ZnSn7O8 (I4mm)

This crystal was modelled from MgSn7O8 (Cm; itself made from SnO by substitution) by replacing Mg by Zn.

We optimised the atoms and lattice with plane-wave PBE+D3(BJ) in VASP, keeping the symmetry. For comparison we relaxed it with the machine-learned potential MACE-MPA-0+D3(BJ).

Computing times, on virtual CPUs of a shared server
Method | k-points | One run
PBE+D3(BJ) (VASP) | 8×8×8 | 2.7 min on 12 CPUs
MACE-MPA-0+D3(BJ) | n/a | under 1 s on 1 CPU
One run is the wall time to compute the 16-atom cell from scratch, at fixed geometry with those k-points, plus any analysis of its bands, orbitals and charges, which differs between methods.

Property | Method and value
Formation energy (eV/atom) | PBE+D3(BJ) gives −1.335, MACE-MPA-0+D3(BJ) gives −1.465
Volume per atom (Å³) | PBE+D3(BJ) gives 17.18, MACE-MPA-0+D3(BJ) gives 17.70
Bulk modulus (GPa) | MACE-MPA-0+D3(BJ) gives 56

It has no band gap in PBE+D3(BJ).

At 0 K, MACE-MPA-0+D3(BJ) finds no imaginary vibration in a supercell of 64 atoms.

The crystal is tetragonal (I4mm). Its primitive cell in extended XYZ format, in Å:
16
Lattice="3.8465 0 0 0 0 -3.8465 1.9232 18.5801 -1.9232" pbc="T T T"
O 2.404 2.425 -0.481
O 2.404 6.883 -4.327
O 4.327 6.883 -2.404
O 0.481 2.425 -2.404
O 4.327 11.584 -2.404
O 2.404 16.294 -4.327
O 4.327 16.294 -2.404
O 2.404 11.584 -4.327
Zn 2.404 3.089 -2.404
Sn 4.327 8.11 -4.327
Sn 0.481 1.333 -0.481
Sn 2.404 5.798 -2.404
Sn 4.327 17.503 -4.327
Sn 2.404 10.468 -2.404
Sn 4.327 12.789 -4.327
Sn 2.404 15.18 -2.404